Crystal record: Sn6SeTe5 (P2/m)

This crystal was modelled from Pb6SeTe5 (P2/m; itself made from PbTe by substitution) by replacing Pb by Sn.

VASP relaxed the cell in r2SCAN, with PBE PAW potentials (Se, Sn_d, Te), a 450 eV cutoff, Gaussian smearing of 0.1 eV. A copy was also relaxed with PBEsol (VASP) and the machine-learned potential PET-OMAD-S.

Computing times, on virtual CPUs of a shared server
Method | k-points | One run
r2SCAN (VASP) | 4×8×3 | not given
r2SCAN (GPAW) | 4×8×3 | 19 min on 8 CPUs
PBEsol (VASP) | 4×8×3 | not given
PET-OMAD-S | n/a | under 1 s on 1 CPU
One run is the wall time to compute the 12-atom cell from scratch, at fixed geometry with those k-points, plus any analysis of its bands, orbitals and charges, which differs between methods.

Property | Method and value
Formation energy (eV/atom) | r2SCAN gives −0.282, PBEsol gives −0.311, PET-OMAD-S gives −0.316
Volume per atom (Å³) | r2SCAN gives 31.45, PBEsol gives 30.29, PET-OMAD-S gives 30.18
Bulk modulus (GPa) | PET-OMAD-S gives 47

It has no band gap in r2SCAN.

At 0 K, PET-OMAD-S finds no imaginary vibration in a supercell of 24 atoms.

{"space_group": "P2/m (No. 10)", "abc_angstrom": [7.727, 4.467, 10.933], "angles": [90, 90.01, 90], "sites": [["Se", "1a", 0, 0, 0], ["Te", "2m", 0.6666, 0, 0.3261], ["Te", "1e", 0.5, 0.5, 0], ["Te", "2n", 0.1668, 0.5, 0.3335], ["Sn", "2m", 0.3243, 0, 0.1618], ["Sn", "1c", 0, 0, 0.5], ["Sn", "2n", 0.8419, 0.5, 0.157], ["Sn", "1h", 0.5, 0.5, 0.5]]}